Relaxed structures: SrSiO3

In SrSiO3, one Sr atom in 6 (site 2 of 2) was replaced by Ca, Ag or In. All runs used one cell of 30 atoms, in which the atoms and the lattice relaxed.

Ca substituting for Sr (site 2 of 2) in SrSiO3 (C2/c), 1 in 6, relaxed in HSE06:
30
Lattice="6.1452 -3.5269 -0.0064 6.1705 3.5705 -0.0042 -4.0049 -0.011 10.08" pbc="T T T"
Sr 3.085 1.78 0.003
O 7.309 -0.634 1.083
O 5.136 3.094 1.104
O 2.945 -0.638 1.187
O 5.148 -0.943 2.528
Si 6.682 -0.295 2.508
O 6.478 1.365 2.535
Si 5.167 2.397 2.532
Si 3.62 -0.288 2.586
O 3.851 1.372 2.58
O 7.308 -0.681 3.916
O 5.2 3.194 3.909
O 3.036 -0.664 4.017
Ca 5.242 -1.862 5.03
Sr 7.244 1.796 5.031
Sr 3.085 1.857 5.043
O 3.184 -3.059 6.107
O 5.305 0.646 6.054
O 0.884 0.712 6.204
Si 3.171 -2.339 7.523
O 1.836 -1.335 7.529
O 4.495 -1.335 7.523
Si 4.695 0.317 7.486
O 3.142 0.946 7.512
Si 1.594 0.318 7.573
O 3.165 -3.075 8.932
O 5.341 0.715 8.885
O 1.018 0.654 9.019
Sr 1.072 -1.835 10.07
Sr 3.236 1.853 10.073

Ca substituting for Sr (site 2 of 2) in SrSiO3 (C2/c), 1 in 6, relaxed in PBEsol:
30
Lattice="6.1152 -3.5072 -0.006 6.1413 3.5522 -0.0049 -3.9858 -0.0131 10.0455" pbc="T T T"
Sr 3.071 1.771 0.003
O 7.275 -0.634 1.059
O 5.113 3.087 1.079
O 2.921 -0.642 1.165
O 5.125 -0.96 2.521
Si 6.66 -0.298 2.5
O 6.464 1.371 2.526
Si 5.14 2.401 2.522
Si 3.593 -0.294 2.577
O 3.813 1.375 2.568
O 7.282 -0.681 3.923
O 5.175 3.189 3.914
O 3.017 -0.66 4.025
Ca 5.21 -1.84 5.013
Sr 3.077 1.837 5.026
Sr 7.208 1.787 5.013
O 5.282 0.646 6.012
O 3.163 -3.051 6.068
O 0.869 0.714 6.163
Si 3.155 -2.342 7.499
O 1.806 -1.339 7.503
O 4.494 -1.343 7.496
Si 1.575 0.323 7.546
Si 4.684 0.318 7.459
O 3.128 0.961 7.487
O 3.153 -3.071 8.922
O 5.327 0.712 8.872
O 1.01 0.652 9.008
Sr 1.074 -1.816 10.036
Sr 3.214 1.829 10.038

Ca substituting for Sr (site 2 of 2) in SrSiO3 (C2/c), 1 in 6, relaxed in r2SCAN:
30
Lattice="6.1316 -3.5155 -0.004 6.1589 3.5627 -0.0031 -3.9938 -0.0141 10.0788" pbc="T T T"
Sr 3.08 1.775 0.004
O 7.292 -0.633 1.08
O 5.127 3.09 1.101
O 2.933 -0.641 1.19
O 5.141 -0.944 2.531
Si 6.673 -0.294 2.51
O 6.468 1.367 2.537
Si 5.154 2.398 2.534
Si 3.61 -0.291 2.59
O 3.838 1.37 2.58
O 7.297 -0.682 3.921
O 5.191 3.193 3.914
O 3.034 -0.66 4.028
Ca 5.225 -1.845 5.032
Sr 3.084 1.847 5.045
Sr 7.23 1.794 5.032
O 5.294 0.641 6.045
O 3.179 -3.052 6.106
O 0.876 0.715 6.202
Si 3.165 -2.337 7.525
O 1.828 -1.332 7.53
O 4.493 -1.336 7.524
Si 4.692 0.315 7.484
O 3.139 0.947 7.512
Si 1.589 0.321 7.572
O 3.164 -3.074 8.936
O 5.342 0.713 8.884
O 1.022 0.65 9.025
Sr 1.078 -1.825 10.071
Sr 3.229 1.837 10.073

Ag substituting for Sr (site 2 of 2) in SrSiO3 (C2/c), 1 in 6, spin-polarized, relaxed in HSE06:
30
Lattice="6.1024 -3.397 -0.062 6.2138 3.5893 -0.1226 -4.148 -0.1482 10.2442" pbc="T T T"
Sr 9.212 -1.589 -0.077
Sr 7.256 1.935 -0.118
O 7.348 -0.394 0.903
O 11.099 -0.219 1.056
O 2.954 -0.599 1.198
O 5.267 -0.847 2.331
Si 6.756 -0.13 2.358
O 6.472 1.523 2.464
Si 5.111 2.477 2.535
Si 3.73 -0.312 2.562
O 3.873 1.354 2.645
O 7.496 -0.472 3.706
O 3.24 -0.835 4.009
O -1.067 -0.369 4.082
Ag 5.106 -1.781 5.037
Sr 7.249 1.71 4.964
Sr 3.037 1.793 5.036
O 5.222 0.316 6.028
O 9.056 0.419 6.184
O 0.776 0.717 6.155
O 3.035 0.865 7.442
Si 4.554 0.163 7.493
O 1.609 -1.32 7.578
Si 1.451 0.338 7.565
Si 2.906 -2.381 7.668
O 4.262 -1.44 7.728
O 5.219 0.705 8.83
O 0.909 0.728 9.009
O 2.847 -3.062 9.105
Sr 0.871 -1.859 10.141

Ag substituting for Sr (site 2 of 2) in SrSiO3 (C2/c), 1 in 6, spin-polarized, relaxed in PBEsol:
30
Lattice="6.0712 -3.3917 -0.0581 6.172 3.5656 -0.1139 -4.1135 -0.135 10.2046" pbc="T T T"
Sr 7.201 1.908 -0.116
Sr 3.084 1.79 -0.006
O 7.289 -0.422 0.884
O 11.041 -0.214 1.039
O 2.921 -0.612 1.177
O 5.228 -0.879 2.349
Si 6.722 -0.149 2.359
O 6.449 1.516 2.455
Si 5.08 2.475 2.526
Si 3.687 -0.322 2.557
O 3.827 1.354 2.622
O 7.481 -0.479 3.71
O 3.18 -0.823 4.018
O -1.06 -0.37 4.088
Ag 5.076 -1.764 5.023
Sr 7.21 1.694 4.953
Sr 3.032 1.768 5.022
O 5.214 0.336 5.995
O 0.784 0.722 6.114
O 9.006 0.395 6.153
O 3.03 0.886 7.433
Si 4.554 0.17 7.475
Si 1.44 0.346 7.545
Si 2.908 -2.382 7.638
O 1.597 -1.321 7.554
O 4.278 -1.444 7.704
O 5.216 0.709 8.827
O 0.9 0.729 9.002
O 2.854 -3.054 9.091
Sr 0.895 -1.824 10.109

Ag substituting for Sr (site 2 of 2) in SrSiO3 (C2/c), 1 in 6, spin-polarized, relaxed in r2SCAN:
30
Lattice="6.0882 -3.4052 -0.0515 6.1852 3.5724 -0.1046 -4.11 -0.1291 10.2326" pbc="T T T"
Sr 7.216 1.913 -0.102
Sr 3.089 1.792 -0.007
O 7.301 -0.435 0.918
O 11.085 -0.234 1.068
O 2.929 -0.612 1.204
O 5.232 -0.867 2.371
Si 6.727 -0.158 2.382
O 6.453 1.499 2.474
Si 5.098 2.467 2.539
Si 3.696 -0.315 2.572
O 3.849 1.353 2.634
O 7.475 -0.5 3.727
O 3.191 -0.813 4.025
O -1.052 -0.371 4.075
Ag 5.102 -1.771 5.045
Sr 7.226 1.71 4.981
Sr 3.042 1.78 5.043
O 5.228 0.349 6.033
O 9.057 0.41 6.19
O 0.797 0.717 6.16
Si 4.57 0.177 7.504
O 3.048 0.878 7.468
O 1.635 -1.319 7.584
Si 1.465 0.339 7.576
Si 2.938 -2.378 7.659
O 4.292 -1.43 7.718
O 5.238 0.707 8.847
O 0.918 0.721 9.022
O 2.888 -3.058 9.1
Sr 0.912 -1.83 10.145

In substituting for Sr (site 2 of 2) in SrSiO3 (C2/c), 1 in 6, spin-polarized, relaxed in HSE06 (doubtful: the result may have an error that comes from the set-up or the analysis):
30
Lattice="6.1302 -3.5851 -0.0132 6.1375 3.5978 -0.0161 -4.0046 -0.0082 10.1658" pbc="T T T"
Sr 5.045 -1.838 0.01
Sr 9.182 -1.774 0
O 7.237 -0.652 1.046
O 5.121 3.139 1.124
O 2.946 -0.623 1.155
O 5.117 -0.926 2.532
Si 6.66 -0.304 2.492
O 6.452 1.364 2.51
Si 5.148 2.386 2.52
Si 3.583 -0.279 2.577
O 3.83 1.385 2.565
O 7.415 -0.634 3.851
O 5.185 3.121 3.948
O 2.864 -0.583 3.957
Sr 7.247 1.682 5.028
In 5.215 -2.252 5.132
Sr 3.06 1.786 5.066
O 3.318 -3.103 6.191
O 0.842 0.609 6.23
O 5.264 0.874 6.219
O 1.842 -1.391 7.548
Si 3.212 -2.337 7.604
O 4.485 -1.279 7.642
Si 1.547 0.25 7.63
Si 4.646 0.383 7.587
O 3.056 0.942 7.577
O 3.177 -3.101 8.994
O 5.246 0.757 9.018
O 0.928 0.585 9.052
Sr 3.21 1.89 10.143

In substituting for Sr (site 2 of 2) in SrSiO3 (C2/c), 1 in 6, spin-polarized, relaxed in PBEsol:
30
Lattice="6.1199 -3.5448 -0.0119 6.1225 3.5492 -0.0144 -3.9939 -0.0049 10.1292" pbc="T T T"
Sr 9.166 -1.764 -0.007
O 7.245 -0.671 1.055
O 2.899 -0.597 1.125
O 5.14 3.102 1.099
O 5.072 -0.959 2.478
Si 6.624 -0.343 2.497
O 6.459 1.334 2.539
Si 5.155 2.379 2.521
Si 3.546 -0.275 2.556
O 3.81 1.394 2.569
O 7.285 -0.742 3.907
O 2.861 -0.589 3.961
O 5.2 3.127 3.951
Sr 7.234 1.679 5.034
In 5.281 -2.074 5.059
Sr 3.086 1.78 5.061
O 3.24 -3.084 6.134
O 0.874 0.645 6.189
O 5.272 0.818 6.166
O 1.816 -1.374 7.54
Si 3.189 -2.345 7.564
O 4.493 -1.308 7.617
Si 1.553 0.279 7.609
Si 4.66 0.358 7.562
O 3.078 0.957 7.56
O 3.156 -3.094 8.976
O 0.946 0.614 9.048
O 5.264 0.729 9.001
Sr 1.061 -1.823 10.116
Sr 3.19 1.84 10.11

In substituting for Sr (site 2 of 2) in SrSiO3 (C2/c), 1 in 6, spin-polarized, relaxed in r2SCAN (doubtful: the result may have an error that comes from the set-up or the analysis):
30
Lattice="6.1146 -3.5633 -0.0155 6.1257 3.5825 -0.0196 -4.0003 -0.0121 10.1727" pbc="T T T"
Sr 5.04 -1.82 -0.001
Sr 9.163 -1.759 -0.004
O 7.225 -0.639 1.036
O 5.109 3.134 1.122
O 2.927 -0.621 1.154
O 5.106 -0.931 2.521
Si 6.648 -0.304 2.489
O 6.44 1.364 2.517
Si 5.135 2.388 2.524
Si 3.572 -0.283 2.575
O 3.818 1.382 2.57
O 7.397 -0.646 3.85
O 2.869 -0.598 3.964
O 5.172 3.126 3.952
Sr 7.229 1.679 5.031
In 5.19 -2.197 5.125
Sr 3.061 1.777 5.072
O 3.299 -3.096 6.187
O 0.832 0.615 6.228
O 5.257 0.87 6.22
Si 3.197 -2.337 7.604
O 1.827 -1.386 7.554
O 4.476 -1.283 7.639
Si 1.535 0.257 7.631
Si 4.639 0.38 7.591
O 3.049 0.943 7.581
O 3.162 -3.097 8.999
O 5.238 0.749 9.024
O 0.923 0.592 9.059
Sr 3.185 1.865 10.148
